Relaxed structures: TiFeAs

In TiFeAs, every Fe atom was replaced by Mn or Ru. Each began in the structure of TiFeAs, and the atoms and the lattice relaxed within its symmetry.

TiFeAs (P-62m), relaxed in r2SCAN (GPAW):
{"group": "P-62m", "cell": {"a": 6.13, "c": 3.701}, "sites": [["As", "1a", 0, 0, 0], ["As", "2d", "1/3", "2/3", 0.5], ["Fe", "3g", 0, 0.7571, 0.5], ["Ti", "3f", 0, 0.4223, 0]]}

TiFeAs (P-62m), relaxed in OFR2 (VASP):
{"group": "P-62m", "cell": {"a": 6.103, "c": 3.686}, "sites": [["As", "1a", 0, 0, 0], ["As", "2d", "1/3", "2/3", 0.5], ["Fe", "3g", 0, 0.7577, 0.5], ["Ti", "3f", 0, 0.4222, 0]]}

TiMnAs (P-62m), spin-polarized, relaxed in PBEsol (VASP):
{"group": "P-62m", "cell": {"a": 6.29, "c": 3.505}, "sites": [["As", "1a", 0, 0, 0], ["As", "2d", "1/3", "2/3", 0.5], ["Mn", "3g", 0, 0.7542, 0.5], ["Ti", "3f", 0, 0.4134, 0]]}

TiMnAs (P-62m), spin-polarized, relaxed in r2SCAN (GPAW) (doubtful):
{"group": "P-62m", "cell": {"a": 6.525, "c": 3.659}, "sites": [["As", "1a", 0, 0, 0], ["As", "2d", "1/3", "2/3", 0.5], ["Mn", "3g", 0, 0.7463, 0.5], ["Ti", "3f", 0, 0.4181, 0]]}

TiRuAs (P-62m), unstable to distortion according to a learned potential, relaxed in PBEsol (VASP):
{"group": "P-62m", "cell": {"a": 6.378, "c": 3.749}, "sites": [["As", "1a", 0, 0, 0], ["As", "2d", "1/3", "2/3", 0.5], ["Ru", "3g", 0, 0.7516, 0.5], ["Ti", "3f", 0, 0.4176, 0]]}

TiRuAs (P-62m), unstable to distortion according to a learned potential, relaxed in OFR2 (VASP):
{"group": "P-62m", "cell": {"a": 6.39, "c": 3.769}, "sites": [["As", "1a", 0, 0, 0], ["As", "2d", "1/3", "2/3", 0.5], ["Ru", "3g", 0, 0.7508, 0.5], ["Ti", "3f", 0, 0.4185, 0]]}

TiRuAs (P-62m), held on the lattice of TiFeAs, relaxed in PBEsol (VASP):
{"group": "P-62m", "cell": {"a": 6.091, "c": 3.673}, "sites": [["As", "1a", 0, 0, 0], ["As", "2d", "1/3", "2/3", 0.5], ["Ru", "3g", 0, 0.751, 0.5], ["Ti", "3f", 0, 0.4208, 0]]}

TiRuAs (P-62m), held on the lattice of TiFeAs, relaxed in r2SCAN (GPAW):
{"group": "P-62m", "cell": {"a": 6.13, "c": 3.701}, "sites": [["As", "1a", 0, 0, 0], ["As", "2d", "1/3", "2/3", 0.5], ["Ru", "3g", 0, 0.7501, 0.5], ["Ti", "3f", 0, 0.4217, 0]]}

TiRuAs (P-62m), held on the lattice of TiFeAs, relaxed in OFR2 (VASP):
{"group": "P-62m", "cell": {"a": 6.103, "c": 3.686}, "sites": [["As", "1a", 0, 0, 0], ["As", "2d", "1/3", "2/3", 0.5], ["Ru", "3g", 0, 0.7504, 0.5], ["Ti", "3f", 0, 0.4215, 0]]}
